Relaxed structures: In2GaAlN4

Biaxial strain was applied to In2GaAlN4 in the (0001) plane. Positive strain is tensile. Indices refer to the conventional cell of the ordered crystal (P3m1). The atoms and the rest of the lattice relaxed, so that the only stress is the imposed one.

In2GaAlN4 (P3m1), -1.6% biaxial strain in the (0001) plane, relaxed in PBEsol (VASP):
{"group": "P3m1", "cell": {"a": 3.279, "c": 22.098}, "sites": [["Al", "1a", 0, 0, 0.7597], ["Al", "1b", "1/3", "2/3", 0.1232], ["Ga", "1b", "1/3", "2/3", 0.3733], ["Ga", "1b", "1/3", "2/3", 0.8734], ["In", "1a", 0, 0, 0.2475], ["In", "1a", 0, 0, 0.4995], ["In", "1a", 0, 0, 0.9998], ["In", "1b", "1/3", "2/3", 0.6361], ["N", "1a", 0, 0, 0.0981], ["N", "1a", 0, 0, 0.3454], ["N", "1a", 0, 0, 0.5959], ["N", "1a", 0, 0, 0.8449], ["N", "1b", "1/3", "2/3", 0.2076], ["N", "1b", "1/3", "2/3", 0.46], ["N", "1b", "1/3", "2/3", 0.7346], ["N", "1b", "1/3", "2/3", 0.9601]]}

In2GaAlN4 (P3m1), -0.8% biaxial strain in the (0001) plane, relaxed in PBEsol (VASP):
{"group": "P3m1", "cell": {"a": 3.305, "c": 21.995}, "sites": [["Al", "1a", 0, 0, 0.7595], ["Al", "1b", "1/3", "2/3", 0.1231], ["Ga", "1b", "1/3", "2/3", 0.3731], ["Ga", "1b", "1/3", "2/3", 0.8732], ["In", "1a", 0, 0, 0.2471], ["In", "1a", 0, 0, 0.4991], ["In", "1a", 0, 0, 0.9994], ["In", "1b", "1/3", "2/3", 0.6356], ["N", "1a", 0, 0, 0.0984], ["N", "1a", 0, 0, 0.3457], ["N", "1a", 0, 0, 0.5962], ["N", "1a", 0, 0, 0.8452], ["N", "1b", "1/3", "2/3", 0.208], ["N", "1b", "1/3", "2/3", 0.4604], ["N", "1b", "1/3", "2/3", 0.7347], ["N", "1b", "1/3", "2/3", 0.9605]]}

In2GaAlN4 (P3m1), +0.8% biaxial strain in the (0001) plane, relaxed in PBEsol (VASP):
{"group": "P3m1", "cell": {"a": 3.358, "c": 21.784}, "sites": [["Al", "1a", 0, 0, 0.7592], ["Al", "1b", "1/3", "2/3", 0.1229], ["Ga", "1b", "1/3", "2/3", 0.3728], ["Ga", "1b", "1/3", "2/3", 0.8728], ["In", "1a", 0, 0, 0.2463], ["In", "1a", 0, 0, 0.4983], ["In", "1a", 0, 0, 0.9986], ["In", "1b", "1/3", "2/3", 0.6347], ["N", "1a", 0, 0, 0.0988], ["N", "1a", 0, 0, 0.3461], ["N", "1a", 0, 0, 0.5968], ["N", "1a", 0, 0, 0.8457], ["N", "1b", "1/3", "2/3", 0.2087], ["N", "1b", "1/3", "2/3", 0.4612], ["N", "1b", "1/3", "2/3", 0.735], ["N", "1b", "1/3", "2/3", 0.9612]]}

In2GaAlN4 (P3m1), +1.6% biaxial strain in the (0001) plane, relaxed in PBEsol (VASP):
{"group": "P3m1", "cell": {"a": 3.385, "c": 21.676}, "sites": [["Al", "1a", 0, 0, 0.759], ["Al", "1b", "1/3", "2/3", 0.1228], ["Ga", "1b", "1/3", "2/3", 0.3726], ["Ga", "1b", "1/3", "2/3", 0.8726], ["In", "1a", 0, 0, 0.2459], ["In", "1a", 0, 0, 0.4979], ["In", "1a", 0, 0, 0.9981], ["In", "1b", "1/3", "2/3", 0.6342], ["N", "1a", 0, 0, 0.099], ["N", "1a", 0, 0, 0.3464], ["N", "1a", 0, 0, 0.5971], ["N", "1a", 0, 0, 0.846], ["N", "1b", "1/3", "2/3", 0.2091], ["N", "1b", "1/3", "2/3", 0.4617], ["N", "1b", "1/3", "2/3", 0.7352], ["N", "1b", "1/3", "2/3", 0.9616]]}

In2GaAlN4 (P3m1), +1.6% biaxial strain in the (0001) plane, other dimensions held, relaxed in PBEsol (VASP):
{"group": "P3m1", "cell": {"a": 3.385, "c": 21.89}, "sites": [["Al", "1a", 0, 0, 0.7592], ["Al", "1b", "1/3", "2/3", 0.123], ["Ga", "1b", "1/3", "2/3", 0.3729], ["Ga", "1b", "1/3", "2/3", 0.8729], ["In", "1a", 0, 0, 0.2461], ["In", "1a", 0, 0, 0.4982], ["In", "1a", 0, 0, 0.9984], ["In", "1b", "1/3", "2/3", 0.6344], ["N", "1a", 0, 0, 0.0988], ["N", "1a", 0, 0, 0.3461], ["N", "1a", 0, 0, 0.5969], ["N", "1a", 0, 0, 0.8457], ["N", "1b", "1/3", "2/3", 0.2089], ["N", "1b", "1/3", "2/3", 0.4614], ["N", "1b", "1/3", "2/3", 0.7349], ["N", "1b", "1/3", "2/3", 0.9614]]}
